Relaxed structures: Ti2RuZn

One point defect at a time was put into Ti2RuZn: Zn vacancy; Ti-on-Ru antisite; H interstitial. The perfect cell has 32 atoms. Its lattice was held, and the atoms relaxed.

Ti2RuZn (P4/mmm), relaxed in PBEsol:
{"group": "P4/mmm", "cell": {"a": 3.067, "c": 6.181}, "sites": [["Ru", "1c", 0.5, 0.5, 0], ["Ti", "2g", 0, 0, 0.2415], ["Zn", "1d", 0.5, 0.5, 0.5]]}

A neutral Zn vacancy in Ti2RuZn (P4/mmm), 32-atom cell, relaxed in r2SCAN:
{"group": "I4/mmm", "cell": {"a": 8.735, "c": 12.435}, "sites": [["Ru", "4d", 0, 0.5, 0.25], ["Ru", "4e", 0, 0, 0.2519], ["Ru", "8f", 0.25, 0.25, 0.25], ["Ti", "16n", 0, 0.2409, 0.1241], ["Ti", "16n", 0, 0.2528, 0.3683], ["Zn", "2b", 0, 0, 0.5], ["Zn", "4c", 0, 0.5, 0], ["Zn", "8h", 0.2462, 0.2462, 0.5]]}

A neutral Zn vacancy in Ti2RuZn (P4/mmm), 32-atom cell, relaxed in PBEsol:
{"group": "I4/mmm", "cell": {"a": 8.674, "c": 12.362}, "sites": [["Ru", "4d", 0, 0.5, 0.25], ["Ru", "4e", 0, 0, 0.2518], ["Ru", "8f", 0.25, 0.25, 0.25], ["Ti", "16n", 0, 0.2408, 0.1238], ["Ti", "16n", 0, 0.2528, 0.3679], ["Zn", "2b", 0, 0, 0.5], ["Zn", "4c", 0, 0.5, 0], ["Zn", "8h", 0.2454, 0.2454, 0.5]]}

A neutral Ti-on-Ru antisite in Ti2RuZn (P4/mmm), 32-atom cell, relaxed in r2SCAN:
{"group": "I4/mmm", "cell": {"a": 8.735, "c": 12.435}, "sites": [["Ru", "2b", 0, 0, 0.5], ["Ru", "4c", 0, 0.5, 0], ["Ru", "8h", 0.2485, 0.2485, 0.5], ["Ti", "2a", 0, 0, 0], ["Ti", "16n", 0, 0.2475, 0.379], ["Ti", "16n", 0, 0.2544, 0.1208], ["Zn", "4d", 0, 0.5, 0.25], ["Zn", "4e", 0, 0, 0.2427], ["Zn", "8f", 0.25, 0.25, 0.25]]}

A neutral Ti-on-Ru antisite in Ti2RuZn (P4/mmm), 32-atom cell, relaxed in PBEsol:
{"group": "I4/mmm", "cell": {"a": 8.674, "c": 12.362}, "sites": [["Ru", "2b", 0, 0, 0.5], ["Ru", "4c", 0, 0.5, 0], ["Ru", "8h", 0.2486, 0.2486, 0.5], ["Ti", "2a", 0, 0, 0], ["Ti", "16n", 0, 0.2477, 0.3791], ["Ti", "16n", 0, 0.254, 0.1206], ["Zn", "4d", 0, 0.5, 0.25], ["Zn", "4e", 0, 0, 0.2433], ["Zn", "8f", 0.25, 0.25, 0.25]]}

A neutral H interstitial in Ti2RuZn (P4/mmm), 32-atom cell, relaxed in r2SCAN:
{"group": "I4mm", "cell": {"a": 8.735, "c": 12.435}, "sites": [["H", "2a", 0, 0, 0.3806], ["Ru", "2a", 0, 0, 0.0075], ["Ru", "2a", 0, 0, 0.519], ["Ru", "4b", 0, 0.5, 0.0066], ["Ru", "8c", 0.2496, 0.2496, 0.5086], ["Ti", "8d", 0, 0.2488, 0.3867], ["Ti", "8d", 0, 0.2493, 0.8865], ["Ti", "8d", 0, 0.2515, 0.6311], ["Ti", "8d", 0, 0.255, 0.127], ["Zn", "2a", 0, 0, 0.2375], ["Zn", "2a", 0, 0, 0.7572], ["Zn", "4b", 0, 0.5, 0.2613], ["Zn", "8c", 0.2491, 0.2491, 0.258]]}

A neutral H interstitial in Ti2RuZn (P4/mmm), 32-atom cell, relaxed in PBEsol:
{"group": "I4mm", "cell": {"a": 8.674, "c": 12.362}, "sites": [["H", "2a", 0, 0, 0.38], ["Ru", "2a", 0, 0, 0.0076], ["Ru", "2a", 0, 0, 0.5196], ["Ru", "4b", 0, 0.5, 0.0063], ["Ru", "8c", 0.2496, 0.2496, 0.5086], ["Ti", "8d", 0, 0.2481, 0.3871], ["Ti", "8d", 0, 0.2491, 0.8866], ["Ti", "8d", 0, 0.2519, 0.6311], ["Ti", "8d", 0, 0.2553, 0.1267], ["Zn", "2a", 0, 0, 0.237], ["Zn", "2a", 0, 0, 0.7569], ["Zn", "4b", 0, 0.5, 0.2618], ["Zn", "8c", 0.2489, 0.2489, 0.258]]}
